Relaxed structures: Hg3Zn5Te8

One point defect at a time was put into Hg3Zn5Te8: Zn vacancy (site 1 of 4); Te vacancy (site 3 of 6); Hg vacancy (site 2 of 2). The perfect cell has 32 atoms. Its lattice was held, and the atoms relaxed.

A neutral Zn vacancy (site 1 of 4) in Hg3Zn5Te8 (Cm), 32-atom cell, relaxed in r2SCAN:
31
Lattice="0 -8.8808 0 5.1275 4.4404 7.2696 -10.2519 4.4404 7.2674" pbc="T T T"
Zn -2.512 -4.377 1.81
Hg -2.444 -0.135 1.84
Hg 1.146 -2.222 1.851
Hg 1.226 -6.666 1.958
Te -2.569 -4.428 4.489
Te -6.39 -2.222 4.639
Te 1.302 -2.213 4.663
Te -2.561 0.001 4.678
Te -6.431 2.23 4.677
Te 1.364 2.23 4.723
Zn -0.01 -4.492 5.351
Zn -3.833 -2.246 5.439
Zn 0.035 0.063 5.417
Zn -3.85 2.257 5.403
Te 3.789 2.082 7.877
Te -7.686 -0.01 8.034
Te 0.026 4.475 8.022
Te -3.941 -2.309 8.102
Te 3.774 -2.127 8.075
Te 0.127 -0.012 8.102
Te -3.896 2.31 8.074
Te -7.585 4.437 8.14
Hg -1.334 -2.199 9.14
Hg -1.27 2.223 9.091
Zn -5.119 4.409 9.162
Hg -5.123 0.041 9.29
Te -5.133 4.492 11.782
Te -5.15 -0.06 12.043
Zn -6.282 2.267 12.635
Zn -2.65 4.406 12.638
Zn -2.611 0.045 12.741

A neutral Zn vacancy (site 1 of 4) in Hg3Zn5Te8 (Cm), 32-atom cell, relaxed in PBEsol:
31
Lattice="0 -8.8084 0 5.0869 4.4042 7.2032 -10.1692 4.4042 7.1999" pbc="T T T"
Zn -2.483 -4.327 1.783
Hg 1.128 -2.201 1.828
Hg -2.428 -0.135 1.808
Hg 1.218 -6.613 1.942
Te -2.541 -4.391 4.445
Te -6.347 -2.202 4.601
Te 1.295 -2.196 4.62
Te -2.533 0.001 4.624
Te -6.382 2.212 4.641
Te 1.403 2.212 4.696
Zn -0.001 -4.463 5.295
Zn -3.802 -2.226 5.387
Zn 0.043 0.068 5.361
Zn -3.815 2.237 5.353
Te 3.763 2.073 7.748
Te 0.028 4.436 7.948
Te -3.909 -2.291 8.034
Te 3.749 -2.111 8.003
Te -7.625 -0.007 7.969
Te 0.13 -0.014 8.026
Te -3.868 2.289 8.01
Te -7.526 4.401 8.069
Hg -1.259 2.201 9.008
Hg -1.318 -2.183 9.058
Zn -5.081 4.375 9.096
Hg -5.081 0.034 9.202
Te -5.122 4.491 11.703
Te -5.135 -0.094 11.947
Zn -6.224 2.242 12.514
Zn -2.64 4.373 12.524
Zn -2.604 0.042 12.62

A neutral Te vacancy (site 3 of 6) in Hg3Zn5Te8 (Cm), 32-atom cell, relaxed in r2SCAN:
31
Lattice="0 -8.8808 0 5.1275 4.4404 7.2696 -10.2519 4.4404 7.2674" pbc="T T T"
Zn -2.543 -4.44 1.823
Hg -2.763 0 1.999
Te -2.559 -4.44 4.495
Te 1.232 -2.245 4.511
Te 1.232 2.245 4.511
Te -6.363 -2.263 4.642
Te -6.363 2.263 4.642
Te -2.577 0 4.797
Zn -0.051 -4.44 5.4
Zn 0.048 0 5.41
Zn -3.843 -2.3 5.509
Zn -3.843 2.3 5.509
Zn -7.618 -4.44 5.594
Zn 3.503 -2.745 5.671
Zn 3.503 2.745 5.671
Te -7.886 0 7.65
Te 0.196 0 8.032
Te -0.123 4.44 8.034
Te -3.942 -2.406 8.184
Te 3.772 -2.178 8.175
Te 3.772 2.178 8.175
Te -3.942 2.406 8.184
Te -7.246 4.44 8.204
Hg -5.268 0 8.68
Hg -8.866 -2.339 8.861
Hg -8.866 2.339 8.861
Hg -1.325 -2.068 9.109
Hg -1.325 2.068 9.109
Zn -4.072 4.44 10.102
Te -5.097 0 11.841
Zn -2.767 4.44 12.174

A neutral Te vacancy (site 3 of 6) in Hg3Zn5Te8 (Cm), 32-atom cell, relaxed in PBEsol:
31
Lattice="0 -8.8084 0 5.0869 4.4042 7.2032 -10.1692 4.4042 7.1999" pbc="T T T"
Zn -2.532 -4.404 1.805
Hg -2.702 0 1.952
Te -2.551 -4.404 4.455
Te 1.205 -2.225 4.458
Te 1.205 2.225 4.458
Te -6.325 -2.241 4.585
Te -6.325 2.241 4.585
Te -2.567 0 4.739
Zn -0.061 -4.404 5.344
Zn -3.824 -2.273 5.449
Zn 0.033 0 5.36
Zn -3.824 2.273 5.449
Zn -7.55 -4.404 5.545
Zn 3.463 -2.721 5.614
Zn 3.463 2.721 5.614
Te -7.78 0 7.594
Te 0.177 0 7.963
Te -0.108 4.404 7.96
Te -3.94 -2.406 8.104
Te 3.763 -2.154 8.102
Te 3.763 2.154 8.102
Te -3.94 2.406 8.104
Te -7.14 4.404 8.136
Hg -5.194 0 8.697
Hg -8.767 -2.315 8.784
Hg -8.767 2.315 8.784
Hg -1.334 -2.074 9
Hg -1.334 2.074 9
Zn -4.047 4.404 10.032
Te -5.046 0 11.727
Zn -2.73 4.404 12.089

A neutral Hg vacancy (site 2 of 2) in Hg3Zn5Te8 (Cm), 32-atom cell, relaxed in r2SCAN:
31
Lattice="0 -8.8808 0 5.1275 4.4404 7.2696 -10.2519 4.4404 7.2674" pbc="T T T"
Hg 1.092 -6.69 1.794
Hg 1.092 -2.191 1.794
Te -2.547 -4.44 4.507
Te -2.552 0 4.529
Te -6.379 -2.215 4.644
Te 1.262 -2.205 4.629
Te -6.379 2.215 4.644
Te 1.262 2.205 4.629
Zn -3.76 -2.173 5.414
Zn -3.76 2.173 5.414
Zn -7.669 -4.44 5.454
Zn -0.021 -4.44 5.466
Zn 3.817 -2.166 5.512
Zn -0.081 0 5.469
Zn 3.817 2.166 5.512
Te -3.858 -2.336 8.104
Te 3.601 -2.287 8.14
Te -7.735 0 8.058
Te 0.105 0 8.136
Te -3.858 2.336 8.104
Te 3.601 2.287 8.14
Te -7.589 4.44 8.12
Te 0.413 4.44 8.083
Zn 2.627 0 9.038
Hg -1.189 -2.367 9.063
Hg -1.189 2.367 9.063
Zn -5.124 4.44 9.118
Hg -5.094 0 9.153
Te -5.131 4.44 11.799
Te -5.138 0 11.985
Zn -2.571 4.44 12.676

A neutral Hg vacancy (site 2 of 2) in Hg3Zn5Te8 (Cm), 32-atom cell, relaxed in PBEsol:
31
Lattice="0 -8.8084 0 5.0869 4.4042 7.2032 -10.1692 4.4042 7.1999" pbc="T T T"
Zn -2.47 -4.404 1.749
Hg 1.077 -6.637 1.775
Hg 1.077 -2.171 1.775
Te -2.532 0 4.437
Te -2.521 -4.404 4.47
Te -6.324 -2.196 4.6
Te 1.249 -2.187 4.589
Te -6.324 2.196 4.6
Te 1.249 2.187 4.589
Zn -7.612 -4.404 5.395
Zn -0.015 -4.404 5.435
Zn -3.726 -2.153 5.358
Zn -0.087 0 5.413
Zn -3.726 2.153 5.358
Zn 3.784 -2.153 5.471
Zn 3.784 2.153 5.471
Te -3.818 -2.315 8.027
Te -7.683 0 7.989
Te -3.818 2.315 8.027
Te -7.534 4.404 8.044
Te 0.47 4.404 8.035
Te 3.547 -2.306 8.084
Te 0.105 0 8.061
Te 3.547 2.306 8.084
Hg -1.171 -2.355 8.974
Hg -1.171 2.355 8.974
Zn -5.084 4.404 9.036
Hg -5.059 0 9.055
Te -5.095 4.404 11.7
Te -5.102 0 11.869
Zn -2.551 4.404 12.557
